Relaxed structures: Cu5GaAl2

Films of Cu5GaAl2 with (100) faces were cut to different thicknesses. Each has the bulk's composition, and bare surfaces. Indices refer to the conventional cell of the ordered crystal (I4/mmm). On the tetragonal axes of the simpler crystal in which Cu and Ga aren't told apart, (100) is of the type {110}. The in-plane lattice was held at the bulk's, and all atoms relaxed.

Cu5GaAl2 (I4/mmm), relaxed in PBEsol:
{"group": "I4/mmm", "cell": {"a": 4.196, "c": 11.281}, "sites": [["Al", "4e", 0, 0, 0.245], ["Cu", "2a", 0, 0, 0], ["Cu", "8g", 0, 0.5, 0.1245], ["Ga", "2b", 0, 0, 0.5]]}

The (100) surface of Cu5GaAl2 (I4/mmm), 4.2 Å film, relaxed in r2SCAN:
16
Lattice="11.3766 0 0 0 4.1914 0 0 0 15.0981" pbc="T T F"
Cu 1.449 0 6.43
Cu 9.928 0 6.43
Ga 0 2.096 6.446
Cu 4.289 0 6.511
Cu 7.088 0 6.511
Al 2.934 2.096 6.488
Al 8.442 2.096 6.488
Cu 5.688 2.096 6.624
Cu 0 0 8.474
Al 2.754 0 8.61
Al 8.623 0 8.61
Cu 1.4 2.096 8.587
Cu 9.977 2.096 8.587
Ga 5.688 0 8.653
Cu 4.239 2.096 8.668
Cu 7.137 2.096 8.668

The (100) surface of Cu5GaAl2 (I4/mmm), 4.2 Å film, relaxed in PBEsol:
16
Lattice="11.281 0 0 0 4.1963 0 0 0 15.0981" pbc="T T F"
Cu 1.444 0 6.431
Cu 9.837 0 6.431
Ga 0 2.098 6.429
Cu 4.26 0 6.522
Cu 7.021 0 6.522
Al 2.922 2.098 6.467
Al 8.359 2.098 6.467
Cu 5.64 2.098 6.624
Cu 0 0 8.475
Al 2.719 0 8.631
Al 8.562 0 8.631
Cu 1.38 2.098 8.576
Cu 9.901 2.098 8.576
Ga 5.64 0 8.669
Cu 4.196 2.098 8.668
Cu 7.085 2.098 8.668

The (100) surface of Cu5GaAl2 (I4/mmm), 6.3 Å film, relaxed in r2SCAN:
24
Lattice="11.3766 0 0 0 4.1914 0 0 0 17.1963" pbc="T T F"
Ga 0 2.096 6.324
Al 2.854 2.096 6.403
Al 8.522 2.096 6.403
Cu 1.369 0 6.455
Cu 10.008 0 6.455
Cu 4.207 0 6.593
Cu 7.169 0 6.593
Cu 5.688 2.096 6.673
Cu 0 0 8.598
Al 2.682 0 8.598
Ga 5.688 0 8.598
Al 8.695 0 8.598
Cu 1.345 2.096 8.598
Cu 4.118 2.096 8.598
Cu 7.259 2.096 8.598
Cu 10.032 2.096 8.598
Cu 5.688 2.096 10.523
Cu 4.207 0 10.603
Cu 7.169 0 10.603
Cu 1.369 0 10.742
Cu 10.008 0 10.742
Al 2.854 2.096 10.794
Al 8.522 2.096 10.794
Ga 0 2.096 10.872

The (100) surface of Cu5GaAl2 (I4/mmm), 6.3 Å film, relaxed in PBEsol:
24
Lattice="11.281 0 0 0 4.1963 0 0 0 17.1963" pbc="T T F"
Ga 0 2.098 6.326
Al 2.85 2.098 6.386
Al 8.431 2.098 6.386
Cu 1.362 0 6.454
Cu 9.919 0 6.454
Cu 4.189 0 6.581
Cu 7.092 0 6.581
Cu 5.64 2.098 6.66
Cu 0 0 8.598
Al 2.665 0 8.598
Ga 5.64 0 8.598
Al 8.616 0 8.598
Cu 1.337 2.098 8.598
Cu 4.087 2.098 8.598
Cu 7.194 2.098 8.598
Cu 9.943 2.098 8.598
Cu 5.64 2.098 10.536
Cu 4.189 0 10.615
Cu 7.092 0 10.615
Cu 1.362 0 10.742
Cu 9.919 0 10.742
Al 2.85 2.098 10.811
Al 8.431 2.098 10.811
Ga 0 2.098 10.87

The (100) surface of Cu5GaAl2 (I4/mmm), 8.4 Å film, relaxed in r2SCAN:
32
Lattice="11.3766 0 0 0 4.1914 0 0 0 19.2944" pbc="T T F"
Cu 1.395 0 6.4
Cu 4.203 0 6.448
Cu 7.174 0 6.448
Cu 9.982 0 6.4
Ga 0 2.096 6.512
Al 2.851 2.096 6.457
Al 8.526 2.096 6.457
Cu 5.688 2.096 6.614
Ga 5.688 0 8.403
Cu 0 0 8.518
Al 2.74 0 8.498
Al 8.636 0 8.498
Cu 4.216 2.096 8.666
Cu 7.16 2.096 8.666
Cu 1.382 2.096 8.783
Cu 9.995 2.096 8.783
Cu 4.307 0 10.512
Cu 7.07 0 10.512
Cu 1.472 0 10.628
Cu 9.904 0 10.628
Al 2.948 2.096 10.796
Cu 5.688 2.096 10.776
Al 8.428 2.096 10.796
Ga 0 2.096 10.892
Cu 0 0 12.681
Al 2.838 0 12.837
Ga 5.688 0 12.782
Al 8.539 0 12.837
Cu 1.485 2.096 12.846
Cu 9.891 2.096 12.846
Cu 4.294 2.096 12.894
Cu 7.083 2.096 12.894

The (100) surface of Cu5GaAl2 (I4/mmm), 8.4 Å film, relaxed in PBEsol:
32
Lattice="11.281 0 0 0 4.1963 0 0 0 19.2944" pbc="T T F"
Cu 1.397 0 6.363
Cu 4.197 0 6.387
Cu 7.084 0 6.387
Cu 9.884 0 6.363
Al 2.863 2.098 6.441
Al 8.418 2.098 6.441
Ga 0 2.098 6.518
Cu 5.64 2.098 6.626
Ga 5.64 0 8.379
Cu 0 0 8.461
Al 2.729 0 8.463
Al 8.552 0 8.463
Cu 4.2 2.098 8.712
Cu 7.081 2.098 8.712
Cu 1.376 2.098 8.793
Cu 9.905 2.098 8.793
Cu 4.265 0 10.501
Cu 7.016 0 10.501
Cu 1.441 0 10.583
Cu 9.84 0 10.583
Al 2.912 2.098 10.831
Cu 5.64 2.098 10.833
Al 8.369 2.098 10.831
Ga 0 2.098 10.916
Cu 0 0 12.668
Ga 5.64 0 12.777
Al 2.777 0 12.854
Al 8.504 0 12.854
Cu 1.444 2.098 12.907
Cu 4.243 2.098 12.931
Cu 7.038 2.098 12.931
Cu 9.837 2.098 12.907

The (100) surface of Cu5GaAl2 (I4/mmm), 10.5 Å film, relaxed in r2SCAN:
40
Lattice="11.3766 0 0 0 4.1914 0 0 0 21.3925" pbc="T T F"
Ga 0 2.096 6.388
Al 2.888 2.096 6.406
Al 8.489 2.096 6.406
Cu 1.393 0 6.479
Cu 4.226 0 6.54
Cu 7.15 0 6.54
Cu 9.984 0 6.479
Cu 5.688 2.096 6.578
Ga 5.688 0 8.545
Cu 0 0 8.599
Al 2.758 0 8.571
Al 8.619 0 8.571
Cu 1.394 2.096 8.609
Cu 4.229 2.096 8.616
Cu 7.148 2.096 8.616
Cu 9.983 2.096 8.609
Cu 1.416 0 10.696
Cu 4.275 0 10.696
Cu 7.102 0 10.696
Cu 9.961 0 10.696
Ga 0 2.096 10.696
Al 2.884 2.096 10.696
Cu 5.688 2.096 10.696
Al 8.493 2.096 10.696
Cu 0 0 12.793
Al 2.758 0 12.821
Ga 5.688 0 12.848
Al 8.619 0 12.821
Cu 1.394 2.096 12.783
Cu 4.229 2.096 12.777
Cu 7.148 2.096 12.777
Cu 9.983 2.096 12.783
Cu 5.688 2.096 14.815
Cu 1.393 0 14.914
Cu 4.226 0 14.852
Cu 7.15 0 14.852
Cu 9.984 0 14.914
Ga 0 2.096 15.004
Al 2.888 2.096 14.986
Al 8.489 2.096 14.986

The (100) surface of Cu5GaAl2 (I4/mmm), 10.5 Å film, relaxed in PBEsol:
40
Lattice="11.281 0 0 0 4.1963 0 0 0 21.3925" pbc="T T F"
Ga 0 2.098 6.376
Al 2.879 2.098 6.38
Al 8.402 2.098 6.38
Cu 1.386 0 6.467
Cu 4.207 0 6.531
Cu 7.074 0 6.531
Cu 9.895 0 6.467
Cu 5.64 2.098 6.565
Cu 0 0 8.586
Al 2.731 0 8.564
Ga 5.64 0 8.553
Al 8.55 0 8.564
Cu 1.38 2.098 8.602
Cu 4.195 2.098 8.609
Cu 7.086 2.098 8.609
Cu 9.901 2.098 8.602
Cu 1.398 0 10.696
Cu 4.238 0 10.696
Cu 7.043 0 10.696
Cu 9.883 0 10.696
Ga 0 2.098 10.696
Al 2.865 2.098 10.696
Cu 5.64 2.098 10.696
Al 8.416 2.098 10.696
Cu 0 0 12.807
Al 2.731 0 12.829
Ga 5.64 0 12.84
Al 8.55 0 12.829
Cu 1.38 2.098 12.791
Cu 4.195 2.098 12.783
Cu 7.086 2.098 12.783
Cu 9.901 2.098 12.791
Cu 5.64 2.098 14.828
Cu 1.386 0 14.926
Cu 4.207 0 14.862
Cu 7.074 0 14.862
Cu 9.895 0 14.926
Ga 0 2.098 15.016
Al 2.879 2.098 15.012
Al 8.402 2.098 15.012
